Trigonal In5Ga2Sb7 from first principles

The starting structure is that of InSb (F-43m), with 2/7 of the In replaced by Ga in one ordered arrangement.

The geometry is from PBE (VASP, 520 eV cutoff) under symmetry constraints. Values from the machine-learned potential MACE-MPA-0 follow a separate relaxation.

Computing times, on virtual CPUs of a shared server
Method | k-points | One run
PBE (VASP) | 7×7×7 | 4.4 min on 16 CPUs
MACE-MPA-0 | n/a | under 1 s on 1 CPU
One run is the wall time to compute the 14-atom cell from scratch, at fixed geometry with those k-points, plus any analysis of its bands, orbitals and charges, which differs between methods.

The crystal is trigonal (R3m). Its primitive cell in fractional coordinates:
a, b, c = 4.612, 4.612, 26.486 Å; α, β, γ = 94.99°, 90°, 120°
Ga 0.1431 0.2861 0.4292
Ga 0.2852 0.5705 0.8557
In 0.9987 0.9975 0.9962
In 0.7144 0.4288 0.1431
In 0.43 0.8601 0.2901
In 0.8566 0.7131 0.5697
In 0.5722 0.1444 0.7166
Sb 0.035 0.07 0.105
Sb 0.7506 0.5012 0.2517
Sb 0.4663 0.9327 0.399
Sb 0.1772 0.3544 0.5316
Sb 0.8928 0.7855 0.6783
Sb 0.6085 0.217 0.8256
Sb 0.3194 0.6388 0.9582

In has 4 Sb at 2.84 to 2.87 Å; Ga has 4 Sb at 2.70 to 2.78 Å.

At 0 K, MACE-MPA-0 finds no imaginary vibration in a supercell of 56 atoms.

Formation energy (eV/atom): PBE gives −0.118, MACE-MPA-0 gives −0.119
Volume per atom (Å³): PBE gives 34.67, MACE-MPA-0 gives 34.31
Bulk modulus (GPa): MACE-MPA-0 gives 43

It has no band gap in PBE.